Relaxed structures: Pt3In

In Pt3In, one Pt atom in 24 was replaced by Fe, Cu or Zn. All runs used one cell of 32 atoms, in which the atoms and the lattice relaxed.

Fe substituting for Pt in Pt3In (Pm-3m), 1 in 24, spin-polarized, relaxed in r2SCAN:
{"group": "P4/mmm", "cell": {"a": 8.046, "c": 7.984}, "sites": [["Fe", "1a", 0, 0, 0], ["In", "4j", 0.2566, 0.2566, 0], ["In", "4k", 0.246, 0.246, 0.5], ["Pt", "1b", 0, 0, 0.5], ["Pt", "1c", 0.5, 0.5, 0], ["Pt", "1d", 0.5, 0.5, 0.5], ["Pt", "2e", 0, 0.5, 0.5], ["Pt", "2f", 0, 0.5, 0], ["Pt", "8s", 0, 0.2458, 0.2388], ["Pt", "8t", 0.2484, 0.5, 0.2543]]}

Fe substituting for Pt in Pt3In (Pm-3m), 1 in 24, spin-polarized, relaxed in PBEsol:
{"group": "P4/mmm", "cell": {"a": 7.991, "c": 7.956}, "sites": [["Fe", "1a", 0, 0, 0], ["In", "4j", 0.2547, 0.2547, 0], ["In", "4k", 0.2467, 0.2467, 0.5], ["Pt", "1b", 0, 0, 0.5], ["Pt", "1c", 0.5, 0.5, 0], ["Pt", "1d", 0.5, 0.5, 0.5], ["Pt", "2e", 0, 0.5, 0.5], ["Pt", "2f", 0, 0.5, 0], ["Pt", "8s", 0, 0.2463, 0.2407], ["Pt", "8t", 0.2486, 0.5, 0.2533]]}

Fe substituting for Pt in Pt3In (Pm-3m), 1 in 24, spin-polarized, relaxed in HSE06 (doubtful):
{"group": "P4/mmm", "cell": {"a": 8.044, "c": 7.951}, "sites": [["Fe", "1a", 0, 0, 0], ["In", "4j", 0.2582, 0.2582, 0], ["In", "4k", 0.2464, 0.2464, 0.5], ["Pt", "1b", 0, 0, 0.5], ["Pt", "1c", 0.5, 0.5, 0], ["Pt", "1d", 0.5, 0.5, 0.5], ["Pt", "2e", 0, 0.5, 0.5], ["Pt", "2f", 0, 0.5, 0], ["Pt", "8s", 0, 0.2451, 0.2382], ["Pt", "8t", 0.2477, 0.5, 0.2543]]}

Cu substituting for Pt in Pt3In (Pm-3m), 1 in 24, relaxed in r2SCAN:
{"group": "P4/mmm", "cell": {"a": 8.019, "c": 8.009}, "sites": [["Cu", "1a", 0, 0, 0], ["In", "4j", 0.2502, 0.2502, 0], ["In", "4k", 0.2487, 0.2487, 0.5], ["Pt", "1b", 0, 0, 0.5], ["Pt", "1c", 0.5, 0.5, 0], ["Pt", "1d", 0.5, 0.5, 0.5], ["Pt", "2e", 0, 0.5, 0.5], ["Pt", "2f", 0, 0.5, 0], ["Pt", "8s", 0, 0.2466, 0.245], ["Pt", "8t", 0.2491, 0.5, 0.251]]}

Cu substituting for Pt in Pt3In (Pm-3m), 1 in 24, relaxed in PBEsol:
{"group": "P4/mmm", "cell": {"a": 7.976, "c": 7.968}, "sites": [["Cu", "1a", 0, 0, 0], ["In", "4j", 0.2495, 0.2495, 0], ["In", "4k", 0.2491, 0.2491, 0.5], ["Pt", "1b", 0, 0, 0.5], ["Pt", "1c", 0.5, 0.5, 0], ["Pt", "1d", 0.5, 0.5, 0.5], ["Pt", "2e", 0, 0.5, 0.5], ["Pt", "2f", 0, 0.5, 0], ["Pt", "8s", 0, 0.247, 0.246], ["Pt", "8t", 0.2494, 0.5, 0.2505]]}

Cu substituting for Pt in Pt3In (Pm-3m), 1 in 24, relaxed in HSE06:
{"group": "P4/mmm", "cell": {"a": 7.993, "c": 8.017}, "sites": [["Cu", "1a", 0, 0, 0], ["In", "4j", 0.2505, 0.2505, 0], ["In", "4k", 0.2484, 0.2484, 0.5], ["Pt", "1b", 0, 0, 0.5], ["Pt", "1c", 0.5, 0.5, 0], ["Pt", "1d", 0.5, 0.5, 0.5], ["Pt", "2e", 0, 0.5, 0.5], ["Pt", "2f", 0, 0.5, 0], ["Pt", "8s", 0, 0.2463, 0.2449], ["Pt", "8t", 0.2485, 0.5, 0.2514]]}

Zn substituting for Pt in Pt3In (Pm-3m), 1 in 24, relaxed in r2SCAN:
{"group": "P4/mmm", "cell": {"a": 8.041, "c": 7.994}, "sites": [["In", "4j", 0.2556, 0.2556, 0], ["In", "4k", 0.247, 0.247, 0.5], ["Pt", "1b", 0, 0, 0.5], ["Pt", "1c", 0.5, 0.5, 0], ["Pt", "1d", 0.5, 0.5, 0.5], ["Pt", "2e", 0, 0.5, 0.5], ["Pt", "2f", 0, 0.5, 0], ["Pt", "8s", 0, 0.246, 0.2414], ["Pt", "8t", 0.2485, 0.5, 0.2535], ["Zn", "1a", 0, 0, 0]]}

Zn substituting for Pt in Pt3In (Pm-3m), 1 in 24, relaxed in PBEsol:
{"group": "P4/mmm", "cell": {"a": 7.997, "c": 7.951}, "sites": [["In", "4j", 0.2547, 0.2547, 0], ["In", "4k", 0.2475, 0.2475, 0.5], ["Pt", "1b", 0, 0, 0.5], ["Pt", "1c", 0.5, 0.5, 0], ["Pt", "1d", 0.5, 0.5, 0.5], ["Pt", "2e", 0, 0.5, 0.5], ["Pt", "2f", 0, 0.5, 0], ["Pt", "8s", 0, 0.2465, 0.2427], ["Pt", "8t", 0.2488, 0.5, 0.2528], ["Zn", "1a", 0, 0, 0]]}

Zn substituting for Pt in Pt3In (Pm-3m), 1 in 24, relaxed in HSE06:
{"group": "P4/mmm", "cell": {"a": 8.021, "c": 7.989}, "sites": [["In", "4j", 0.2562, 0.2562, 0], ["In", "4k", 0.2469, 0.2469, 0.5], ["Pt", "1b", 0, 0, 0.5], ["Pt", "1c", 0.5, 0.5, 0], ["Pt", "1d", 0.5, 0.5, 0.5], ["Pt", "2e", 0, 0.5, 0.5], ["Pt", "2f", 0, 0.5, 0], ["Pt", "8s", 0, 0.2458, 0.2413], ["Pt", "8t", 0.2481, 0.5, 0.2537], ["Zn", "1a", 0, 0, 0]]}
